Relaxed structures: HfSc3Co2

In HfSc3Co2, every Co atom was replaced by Ni or Ir. Each began in the structure of HfSc3Co2, and the atoms and the lattice relaxed within its symmetry.

HfSc3Co2 (Fmm2), relaxed in HSE06:
{"group": "Fmm2", "cell": {"a": 5.664, "b": 8.34, "c": 9.337}, "sites": [["Co", "8b", 0.25, 0.25, 0.2437], ["Hf", "4a", 0, 0, 0.1846], ["Sc", "4a", 0, 0, 0.822], ["Sc", "8c", 0, 0.1842, 0.503]]}

HfSc3Co2 (Fmm2), relaxed in HSEsol:
{"group": "Fmm2", "cell": {"a": 5.604, "b": 8.237, "c": 9.268}, "sites": [["Co", "8b", 0.25, 0.25, 0.244], ["Hf", "4a", 0, 0, 0.1845], ["Sc", "4a", 0, 0, 0.822], ["Sc", "8c", 0, 0.1844, 0.5027]]}

HfSc3Ni2 (Fmm2), relaxed in PBEsol:
{"group": "Fmm2", "cell": {"a": 5.497, "b": 8.771, "c": 9.007}, "sites": [["Hf", "4a", 0, 0, 0.1807], ["Ni", "8b", 0.25, 0.25, 0.2469], ["Sc", "4a", 0, 0, 0.8257], ["Sc", "8c", 0, 0.1754, 0.4999]]}

HfSc3Ni2 (Fmm2), relaxed in HSE06:
{"group": "Fmm2", "cell": {"a": 5.605, "b": 8.723, "c": 9.28}, "sites": [["Hf", "4a", 0, 0, 0.3162], ["Ni", "8b", 0.25, 0.25, 0.255], ["Sc", "4a", 0, 0, 0.6777], ["Sc", "8c", 0, 0.1793, 0.9981]]}

HfSc3Ni2 (Fmm2), relaxed in HSEsol:
{"group": "Fmm2", "cell": {"a": 5.537, "b": 8.636, "c": 9.195}, "sites": [["Hf", "4a", 0, 0, 0.184], ["Ni", "8b", 0.25, 0.25, 0.245], ["Sc", "4a", 0, 0, 0.8223], ["Sc", "8c", 0, 0.1791, 0.5018]]}

HfSc3Ir2 (Fmm2), relaxed in PBEsol:
{"group": "Fmm2", "cell": {"a": 5.778, "b": 8.923, "c": 9.095}, "sites": [["Hf", "4a", 0, 0, 0.182], ["Ir", "8b", 0.25, 0.25, 0.2461], ["Sc", "4a", 0, 0, 0.8265], ["Sc", "8c", 0, 0.1779, 0.4996]]}

HfSc3Ir2 (Fmm2), relaxed in HSE06:
{"group": "Fmm2", "cell": {"a": 5.85, "b": 8.83, "c": 9.368}, "sites": [["Hf", "4a", 0, 0, 0.1823], ["Ir", "8b", 0.25, 0.25, 0.2465], ["Sc", "4a", 0, 0, 0.8241], ["Sc", "8c", 0, 0.1828, 0.5003]]}

HfSc3Ir2 (Fmm2), relaxed in HSEsol:
{"group": "Fmm2", "cell": {"a": 5.803, "b": 8.764, "c": 9.287}, "sites": [["Hf", "4a", 0, 0, 0.1823], ["Ir", "8b", 0.25, 0.25, 0.2465], ["Sc", "4a", 0, 0, 0.8244], ["Sc", "8c", 0, 0.1823, 0.5002]]}

HfSc3Ir2 (Fmm2), held on the lattice of HfSc3Co2, relaxed in r2SCAN:
{"group": "Fmm2", "cell": {"a": 5.612, "b": 8.528, "c": 9.17}, "sites": [["Hf", "4a", 0, 0, 0.1749], ["Ir", "8b", 0.25, 0.25, 0.2468], ["Sc", "4a", 0, 0, 0.8328], ["Sc", "8c", 0, 0.1759, 0.4994]]}

HfSc3Ir2 (Fmm2), held on the lattice of HfSc3Co2, relaxed in PBEsol:
{"group": "Fmm2", "cell": {"a": 5.541, "b": 8.583, "c": 8.938}, "sites": [["Hf", "4a", 0, 0, 0.6744], ["Ir", "8b", 0.25, 0.25, 0.2468], ["Sc", "4a", 0, 0, 0.3334], ["Sc", "8c", 0, 0.173, 0.9992]]}

HfSc3Ir2 (Fmm2), held on the lattice of HfSc3Co2, relaxed in HSE06:
{"group": "Fmm2", "cell": {"a": 5.668, "b": 8.337, "c": 9.338}, "sites": [["Hf", "4a", 0, 0, 0.1754], ["Ir", "8b", 0.25, 0.25, 0.247], ["Sc", "4a", 0, 0, 0.8314], ["Sc", "8c", 0, 0.1806, 0.4996]]}

HfSc3Ir2 (Fmm2), held on the lattice of HfSc3Co2, relaxed in HSEsol:
{"group": "Fmm2", "cell": {"a": 5.605, "b": 8.24, "c": 9.263}, "sites": [["Hf", "4a", 0, 0, 0.1743], ["Ir", "8b", 0.25, 0.25, 0.2471], ["Sc", "4a", 0, 0, 0.8324], ["Sc", "8c", 0, 0.1798, 0.4995]]}
